Zn8S6TeSe (Pm)

Zn8S6TeSe was derived from Cd4S3Te (R3m) by replacing 50% of the Te by Se in an ordered pattern, then replacing Cd by Zn.

Method
r2SCAN: meta-GGA DFT (VASP), gave the structure
HSE06: hybrid DFT (VASP), at the r2SCAN geometry
PBEsol: plane-wave DFT (VASP), relaxed for itself

Computing times, on virtual CPUs of a shared AMD EPYC server
Method | k-points | One run
r2SCAN (VASP) | 7×4×2 | 5.6 min on 6 CPUs
PBEsol (VASP) | 7×4×2 | 6.9 min on 2 CPUs
TASK (VASP) | 7×4×2 | 15 min on 4 CPUs
N12-SX (VASP) | 4×2×1 | 2.9 min on 12 CPUs
HSE06 (VASP) | 4×2×1 | 2.9 min on 12 CPUs
One run is the wall time to compute the 16-atom cell from scratch, at fixed geometry with those k-points, plus any analysis of its bands, orbitals and charges, which differs between methods.

Spin-orbit coupling is left out of the properties listed below, though the crystal holds Te. The formation energy's elemental references include the S8 molecule.

Properties
Method | Band gap (eV) | Formation energy (eV/atom) | Volume per atom (Å³) | Harmonic-mean electron mass (m_e)
r2SCAN | 1.20 | −0.876 | 20.97 | 0.178
HSE06 | 1.74 | n/a | n/a | n/a
PBEsol | 0.64 | −0.709 | 20.63 | 0.142

In r2SCAN the gap is direct; the valence edge is mainly Te p; the conduction edge is mainly Zn s and S s. TASK in the program VASP disagrees on the band gap, giving 2.19 eV.

Stability
At 0 K, the machine-learned potential PET-OMAD-S finds no imaginary vibration in a supercell of 64 atoms.

Structure
The crystal is monoclinic, Pm (No. 6), with a = 6.753 Å, b = 3.898 Å, c = 12.947 Å, β = 100.0°. Its sites are S 1a (0.062, 0, 0.1779), 1b (0.556, 1/2, 0.1745), 1b (0.055, 1/2, 0.6587), 1a (0.549, 0, 0.6565), 1a (0.804, 0, 0.4162), 1b (0.304, 1/2, 0.4176); Zn 1a (0.015, 0, 0.9968), 1b (0.485, 1/2, 0.9917), 1a (0.238, 0, 0.7201), 1b (0.737, 1/2, 0.7103), 1b (0.991, 1/2, 0.4750), 1a (0.489, 0, 0.4734), 1a (0.744, 0, 0.2316), 1b (0.246, 1/2, 0.2355); Se 1a (0.307, 0, 0.9148); Te 1b (0.806, 1/2, 0.9139).